Relaxed structures: Nb2VMo

One point defect at a time was put into Nb2VMo: V vacancy; V-on-Nb antisite (next to 4 Mo and 4 Nb); Mo-on-Nb antisite (next to 4 Mo and 4 Nb). The perfect cell has 32 atoms. Its lattice was held, and the atoms relaxed.

A neutral V vacancy in Nb2VMo (F-43m), 32-atom cell, relaxed in r2SCAN:
{"group": "F-43m", "cell": {"a": 12.728}, "sites": [["Mo", "16e", 0.1232, 0.1232, 0.3768], ["Mo", "16e", 0.1244, 0.1244, 0.8756], ["Nb", "4a", 0, 0, 0], ["Nb", "4b", 0, 0, 0.5], ["Nb", "16e", 0.1237, 0.1237, 0.1237], ["Nb", "16e", 0.1311, 0.1311, 0.6311], ["Nb", "24g", 0.0033, 0.25, 0.25], ["V", "4c", 0.25, 0.25, 0.25], ["V", "24f", 0, 0, 0.2524]]}

A neutral V vacancy in Nb2VMo (F-43m), 32-atom cell, relaxed in PBEsol:
{"group": "F-43m", "cell": {"a": 12.625}, "sites": [["Mo", "16e", 0.1233, 0.1233, 0.3767], ["Mo", "16e", 0.1243, 0.1243, 0.8757], ["Nb", "4a", 0, 0, 0], ["Nb", "4b", 0, 0, 0.5], ["Nb", "16e", 0.1238, 0.1238, 0.1238], ["Nb", "16e", 0.131, 0.131, 0.631], ["Nb", "24g", 0.0031, 0.25, 0.25], ["V", "4c", 0.25, 0.25, 0.25], ["V", "24f", 0, 0, 0.2522]]}

A neutral V-on-Nb antisite (next to 4 Mo and 4 Nb) in Nb2VMo (F-43m), 32-atom cell, relaxed in r2SCAN:
{"group": "F-43m", "cell": {"a": 12.728}, "sites": [["Mo", "16e", 0.1231, 0.1231, 0.8769], ["Mo", "16e", 0.1256, 0.1256, 0.3744], ["Nb", "4b", 0, 0, 0.5], ["Nb", "16e", 0.1228, 0.1228, 0.1228], ["Nb", "16e", 0.1256, 0.1256, 0.6256], ["Nb", "24g", 0.0003, 0.25, 0.25], ["V", "4a", 0, 0, 0], ["V", "4c", 0.25, 0.25, 0.25], ["V", "4d", 0.25, 0.25, 0.75], ["V", "24f", 0, 0, 0.2479]]}

A neutral V-on-Nb antisite (next to 4 Mo and 4 Nb) in Nb2VMo (F-43m), 32-atom cell, relaxed in PBEsol:
{"group": "F-43m", "cell": {"a": 12.625}, "sites": [["Mo", "16e", 0.1232, 0.1232, 0.8768], ["Mo", "16e", 0.1255, 0.1255, 0.3745], ["Nb", "4b", 0, 0, 0.5], ["Nb", "16e", 0.123, 0.123, 0.123], ["Nb", "16e", 0.1255, 0.1255, 0.6255], ["Nb", "24g", 0.0002, 0.25, 0.25], ["V", "4a", 0, 0, 0], ["V", "4c", 0.25, 0.25, 0.25], ["V", "4d", 0.25, 0.25, 0.75], ["V", "24f", 0, 0, 0.248]]}

A neutral Mo-on-Nb antisite (next to 4 Mo and 4 Nb) in Nb2VMo (F-43m), 32-atom cell, relaxed in r2SCAN:
{"group": "F-43m", "cell": {"a": 12.728}, "sites": [["Mo", "4a", 0, 0, 0], ["Mo", "16e", 0.1236, 0.1236, 0.8764], ["Mo", "16e", 0.1255, 0.1255, 0.3745], ["Nb", "4b", 0, 0, 0.5], ["Nb", "16e", 0.1234, 0.1234, 0.1234], ["Nb", "16e", 0.1257, 0.1257, 0.6257], ["Nb", "24g", 0.0001, 0.25, 0.25], ["V", "4c", 0.25, 0.25, 0.25], ["V", "4d", 0.25, 0.25, 0.75], ["V", "24f", 0, 0, 0.2503]]}

A neutral Mo-on-Nb antisite (next to 4 Mo and 4 Nb) in Nb2VMo (F-43m), 32-atom cell, relaxed in PBEsol:
{"group": "F-43m", "cell": {"a": 12.625}, "sites": [["Mo", "4a", 0, 0, 0], ["Mo", "16e", 0.1237, 0.1237, 0.8763], ["Mo", "16e", 0.1254, 0.1254, 0.3746], ["Nb", "4b", 0, 0, 0.5], ["Nb", "16e", 0.1236, 0.1236, 0.1236], ["Nb", "16e", 0.1256, 0.1256, 0.6256], ["Nb", "24g", 0.0001, 0.25, 0.25], ["V", "4c", 0.25, 0.25, 0.25], ["V", "4d", 0.25, 0.25, 0.75], ["V", "24f", 0, 0, 0.25]]}
